Relaxed structures: MgPb4S4Se

Films of MgPb4S4Se were cut with (010), (100) or (110) faces. Each has the bulk's composition, and bare surfaces. Indices refer to the conventional cell of the ordered crystal (C2/m). The in-plane lattice was held at the bulk's, and all atoms relaxed.

MgPb4S4Se (C2/m), relaxed in HSE06:
{"group": "C2/m", "cell": {"a": 13.778, "b": 4.142, "c": 10.32, "beta": 119.76}, "sites": [["Mg", "2c", 0, 0, 0.5], ["Pb", "4i", 0.0988, 0.5, 0.8795], ["Pb", "4i", 0.2052, 0, 0.3112], ["S", "4i", 0.0815, 0.5, 0.4043], ["S", "4i", 0.1833, 0, 0.758], ["Se", "2a", 0, 0, 0]]}

MgPb4S4Se (C2/m), relaxed in PBEsol:
{"group": "C2/m", "cell": {"a": 13.631, "b": 4.1, "c": 10.171, "beta": 119.78}, "sites": [["Mg", "2c", 0, 0, 0.5], ["Pb", "4i", 0.1039, 0.5, 0.8871], ["Pb", "4i", 0.2024, 0, 0.3127], ["S", "4i", 0.0809, 0.5, 0.4046], ["S", "4i", 0.1875, 0, 0.7639], ["Se", "2a", 0, 0, 0]]}

The (010) surface of MgPb4S4Se (C2/m), 8.2 Å film, relaxed in HSE06:
40
Lattice="12.4563 -0.0254 0 -2.8634 9.9141 0 0 0 19.1504" pbc="T T F"
Pb 0.475 2.146 6.273
Pb 9.118 7.742 6.273
S 10.356 2.875 6.386
Pb 7.566 3.86 6.411
Pb 2.027 6.029 6.411
S -0.763 7.014 6.386
S 3.986 0.814 6.513
Se 4.796 4.944 6.46
S 5.607 9.075 6.513
Mg 6.228 -0.013 7.146
Mg -1.432 4.957 7.57
Se 0 0 8.068
S 0.934 4.139 8.081
S 8.659 5.75 8.081
Pb 9.581 0.962 8.269
Pb 4.191 2.825 8.3
Pb 5.402 7.064 8.3
Pb 0.012 8.927 8.269
S 6.889 2.095 8.354
S 2.704 7.794 8.354
S 10.364 2.824 10.796
S -0.771 7.065 10.796
Pb 0.605 2.12 10.85
Pb 7.672 3.957 10.881
Pb 1.921 5.932 10.881
Pb 8.987 7.769 10.85
S 3.862 0.806 11.069
Se 4.796 4.944 11.082
S 5.731 9.083 11.069
Mg 6.228 -0.013 11.58
Mg -1.432 4.957 12.004
S 0.81 4.131 12.637
S 8.783 5.758 12.637
Se 0 0 12.691
Pb 9.687 1.059 12.739
Pb -0.094 8.829 12.739
S 6.897 2.044 12.764
S 2.696 7.844 12.764
Pb 4.322 2.798 12.878
Pb 5.271 7.091 12.878

The (010) surface of MgPb4S4Se (C2/m), 8.2 Å film, relaxed in PBEsol:
40
Lattice="12.3094 -0.0001 0 -2.8097 9.7757 0 0 0 19.1504" pbc="T T F"
Pb 0.503 2.142 6.421
Pb 8.997 7.633 6.421
S 3.921 0.826 6.487
Se 4.75 4.888 6.477
S 5.578 8.95 6.487
S 10.265 2.959 6.578
Pb 7.476 3.759 6.612
Pb 2.024 6.016 6.612
S -0.766 6.816 6.578
Mg 6.155 0 7.162
Mg -1.405 4.888 8.014
Se 0 0 8.22
Pb 9.464 0.933 8.324
Pb 4.075 2.806 8.336
S 1.05 4.07 8.279
S 8.449 5.706 8.279
Pb 5.425 6.97 8.336
Pb 0.036 8.843 8.324
S 6.765 1.975 8.574
S 2.735 7.801 8.574
S 10.295 2.913 10.576
S -0.795 6.863 10.576
Pb 0.675 2.082 10.814
Pb 7.595 3.955 10.827
Pb 1.904 5.821 10.827
Pb 8.824 7.693 10.814
S 3.7 0.818 10.871
Se 4.75 4.888 10.93
S 5.8 8.958 10.871
Mg 6.155 0 11.136
Mg -1.405 4.888 11.988
Pb 9.583 1.128 12.539
Pb -0.084 8.647 12.539
S 6.794 1.928 12.572
S 2.706 7.847 12.572
Se 0 0 12.674
Pb 4.247 2.746 12.729
S 0.829 4.062 12.663
S 8.671 5.713 12.663
Pb 5.252 7.03 12.729

The (010) surface of MgPb4S4Se (C2/m), 8.2 Å film, relaxed in r2SCAN:
40
Lattice="12.4595 -0.0147 0 -2.8557 9.921 0 0 0 19.1504" pbc="T T F"
Pb 0.49 2.157 6.297
Pb 9.114 7.749 6.297
S 10.371 2.904 6.438
S -0.768 7.002 6.438
S 3.988 0.819 6.501
Pb 7.563 3.844 6.45
Se 4.802 4.953 6.484
Pb 2.041 6.063 6.45
S 5.616 9.088 6.501
Mg 6.23 -0.007 7.155
Mg -1.428 4.961 7.659
Se 0 0 8.091
S 0.964 4.15 8.122
S 8.64 5.756 8.122
Pb 9.585 0.957 8.294
Pb 4.163 2.825 8.315
Pb 5.441 7.081 8.315
Pb 0.019 8.949 8.294
S 6.877 2.076 8.41
S 2.727 7.831 8.41
S 10.385 2.863 10.74
S -0.781 7.044 10.74
Pb 0.639 2.128 10.835
Pb 8.965 7.779 10.835
Pb 7.676 3.982 10.856
Pb 1.927 5.925 10.856
S 3.838 0.803 11.028
S 5.766 9.103 11.028
Se 4.802 4.953 11.059
Mg 6.23 -0.007 11.492
Mg -1.428 4.961 11.995
S 0.814 4.134 12.649
S 8.79 5.772 12.649
Se 0 0 12.666
Pb 9.698 1.095 12.7
S 6.89 2.034 12.713
S 2.714 7.872 12.713
Pb -0.095 8.811 12.7
Pb 4.312 2.796 12.853
Pb 5.292 7.11 12.853

The (100) surface of MgPb4S4Se (C2/m), 11.8 Å film, relaxed in HSE06:
20
Lattice="10.3193 0 0 0 4.1419 0 0 0 23.7044" pbc="T T F"
Pb 5.626 2.071 6.782
S 9.571 2.071 6.807
Pb 0.887 0 7.336
S 6.87 0 7.978
Se 3.534 2.071 8.692
Mg 8.76 2.071 9.112
S 10.14 0 9.921
Pb 5.107 0 10.089
S 7.187 2.071 11.066
Pb 1.732 2.071 11.318
Pb 8.573 0 12.386
S 3.118 0 12.639
Pb 5.198 2.071 13.616
S 0.165 2.071 13.784
Mg 1.545 0 14.593
Se 6.771 0 15.013
S 3.434 2.071 15.727
Pb 9.418 2.071 16.368
S 0.734 0 16.897
Pb 4.678 0 16.923

The (100) surface of MgPb4S4Se (C2/m), 11.8 Å film, relaxed in PBEsol:
20
Lattice="10.1714 0 0 0 4.1001 0 0 0 23.7044" pbc="T T F"
Pb 5.604 2.05 6.838
S 9.449 2.05 6.848
Pb 0.933 0 7.409
S 6.86 0 8.046
Se 3.444 2.05 8.677
Mg 8.595 2.05 9.137
S 10.009 0 9.981
Pb 5.022 0 10.126
S 7.022 2.05 11.103
Pb 1.706 2.05 11.255
Pb 8.451 0 12.45
S 3.135 0 12.601
Pb 5.135 2.05 13.578
S 0.149 2.05 13.723
Mg 1.562 0 14.567
Se 6.713 0 15.027
S 3.297 2.05 15.658
Pb 9.224 2.05 16.296
S 0.708 0 16.857
Pb 4.553 0 16.867

The (100) surface of MgPb4S4Se (C2/m), 11.8 Å film, relaxed in r2SCAN:
20
Lattice="10.3238 0 0 0 4.1421 0 0 0 23.7044" pbc="T T F"
Pb 5.635 2.071 6.786
S 9.564 2.071 6.787
Pb 0.89 0 7.316
S 6.883 0 7.996
Se 3.532 2.071 8.7
Mg 8.755 2.071 9.098
S 10.146 0 9.904
Pb 5.104 0 10.115
S 7.197 2.071 11.071
Pb 1.721 2.071 11.296
Pb 8.588 0 12.408
S 3.112 0 12.633
Pb 5.205 2.071 13.589
S 0.164 2.071 13.8
Mg 1.555 0 14.606
Se 6.777 0 15.004
S 3.426 2.071 15.709
Pb 9.419 2.071 16.388
S 0.745 0 16.917
Pb 4.674 0 16.918

The (110) surface of MgPb4S4Se (C2/m), 11.6 Å film, relaxed in HSE06:
30
Lattice="7.1932 0.0059 0 -2.2954 9.077 0 0 0 23.9954" pbc="T T F"
Pb 1.31 0.894 6.647
S 3.108 5.746 6.944
Pb 4.551 3.581 7.199
S -0.114 7.585 7.459
Se 6.03 0.633 7.841
Mg 1.182 5.551 8.417
S 2.438 2.546 8.658
Pb 4.684 7.079 8.784
S -0.94 4.474 9.295
Pb 1.169 8.954 9.64
Pb -0.026 2.029 10.263
S 2.102 6.404 10.622
Pb 3.48 3.91 11.196
S -1.011 8.148 11.432
Se 4.807 1.3 11.998
Mg 0.063 5.836 11.998
S 1.136 3.524 12.564
Pb 3.838 7.768 12.799
S 5.217 5.274 13.373
Pb 2.447 0.565 13.732
Pb 6.149 2.724 14.355
S 1.066 7.197 14.7
Pb 2.634 4.599 15.211
S 7.176 0.054 15.337
Mg -1.057 6.12 15.578
Se 3.583 1.968 16.155
S 0.239 4.087 16.536
Pb 2.767 8.097 16.796
S 4.21 5.932 17.052
Pb 1.11 1.7 17.348

The (110) surface of MgPb4S4Se (C2/m), 11.6 Å film, relaxed in PBEsol:
30
Lattice="7.1172 -0.0001 0 -2.2786 8.947 0 0 0 23.9954" pbc="T T F"
Pb 1.292 0.87 6.699
S 3.116 5.704 6.96
Pb 4.578 3.55 7.3
S -0.081 7.436 7.48
Se 5.921 0.643 7.889
Mg 1.242 5.327 8.47
S 2.36 2.621 8.661
Pb 4.652 6.987 8.847
S -0.935 4.443 9.473
Pb 1.163 8.822 9.619
Pb 0.015 1.934 10.342
S 2.112 6.344 10.637
Pb 3.516 3.861 11.199
S -1.032 8.071 11.414
Se 4.755 1.277 11.998
Mg 0.057 5.751 11.998
S 1.146 3.431 12.581
Pb 3.715 7.641 12.797
S 5.119 5.158 13.358
Pb 2.377 0.621 13.654
Pb 6.069 2.68 14.376
S 1.049 7.059 14.523
Pb 2.58 4.515 15.149
S -2.246 8.881 15.334
Mg -1.128 6.175 15.526
Se 3.589 1.912 16.107
S 0.195 4.066 16.515
Pb 2.654 7.952 16.695
S 4.116 5.798 17.035
Pb 1.101 1.685 17.296

The (110) surface of MgPb4S4Se (C2/m), 11.6 Å film, relaxed in r2SCAN:
30
Lattice="7.2029 0.0086 0 -2.2951 9.0741 0 0 0 23.9954" pbc="T T F"
Pb 1.306 0.906 6.641
S 3.114 5.758 6.944
Pb 4.575 3.593 7.204
S -0.115 7.586 7.451
Se 6.027 0.642 7.839
Mg 1.188 5.549 8.417
S 2.441 2.562 8.653
Pb 4.687 7.09 8.793
S -0.935 4.481 9.322
Pb 1.178 8.966 9.627
Pb -0.014 2.016 10.28
S 2.106 6.408 10.624
Pb 3.505 3.918 11.198
S -1.015 8.156 11.43
Se 4.814 1.302 11.998
Mg 0.065 5.835 11.998
S 1.144 3.513 12.566
Pb 3.828 7.76 12.797
S 5.227 5.269 13.372
Pb 2.439 0.579 13.715
Pb 6.154 2.712 14.368
S 1.065 7.188 14.674
Pb 2.646 4.588 15.202
S 7.187 0.042 15.342
Mg -1.058 6.12 15.578
Se 3.601 1.962 16.157
S 0.245 4.083 16.545
Pb 2.758 8.085 16.791
S 4.218 5.919 17.051
Pb 1.119 1.689 17.355
